Computed properties of HfCu4Zn (F-43m)

The starting structure is a calculated one from the Alexandria database (agm002267196).

Method
The geometry is from r2SCAN (our DFT code, 500 eV cutoff) under symmetry constraints. Values from the hybrid HSE06 (our DFT code) follow a separate relaxation.

Computing times, on virtual CPUs of a shared AMD EPYC server
Method | k-points | One run
r2SCAN (our DFT code) | 9×9×9 | 32 s on 1 CPU
MS-B86bl (VASP) | 9×9×9 | not given
revTPSS (VASP) | 9×9×9 | not given
HSE06 (our DFT code) | 7×7×7 | 48 s on 4 CPUs
HISS+SOC (our DFT code) | 7×7×7 | 1.9 min on 16 CPUs
One run is the wall time to compute the 6-atom cell from scratch, at fixed geometry with those k-points, plus any analysis of its bands, orbitals and charges, which differs between methods.

The plasma energy is the unscreened one, from the bands' slopes on the Fermi surface, which was sampled on a fine grid of its own, and not on the k-mesh. It is not the plasmon's energy, which is shifted by transitions between bands. Among metals that have been measured, Drude fits to optical data mostly come within 10% of such values for simple and noble metals. They are up to about 40% lower for transition metals and their compounds, and lower still for strongly correlated ones. Spin-orbit coupling can matter with Hf: in tests on metals with 5d elements, it lowered the plasma energy by 5% typically and 17% at most. The product ρλ of resistivity and mean free path follows from the Fermi surface alone, which was sampled on a fine grid of its own, and not on the k-mesh. It assumes one mean free path λ for all electrons, and gives neither ρ nor λ by itself. The smaller it is, the less resistivity a thin film's or wire's surfaces add. As a guide to real films it is rough: among metals that have been measured, fits to resistivity against thickness match it for some, and are larger for most, at times tenfold. Spin-orbit coupling can matter with Hf: in tests on W and Pt, it raised ρλ by 10 to 25%. HSE06 tends to make a metal's bands too wide and its moments too large, so a GGA is often nearer to measurement.

Structure
Cubic, F-43m (No. 216), with a = 6.846 Å
Cu 16e (0.125, 0.125, 0.625)
Zn 4c (1/4, 1/4, 1/4)
Hf 4a (0, 0, 0)

Properties
Formation energy (eV/atom): r2SCAN gives −0.168, HSE06 gives −0.129
Volume per atom (Å³): r2SCAN gives 13.37, HSE06 gives 13.79
Drude plasma energy (mean over directions), in eV: r2SCAN gives 2.10
Resistivity times mean free path, ρλ (mean over directions), in 10⁻¹⁶ Ω m²: r2SCAN gives 48.9

It has no band gap in r2SCAN. It has none in HSE06 or HISS+SOC either.

Stability
At 0 K, r2SCAN finds no imaginary vibration in a supercell of 162 atoms.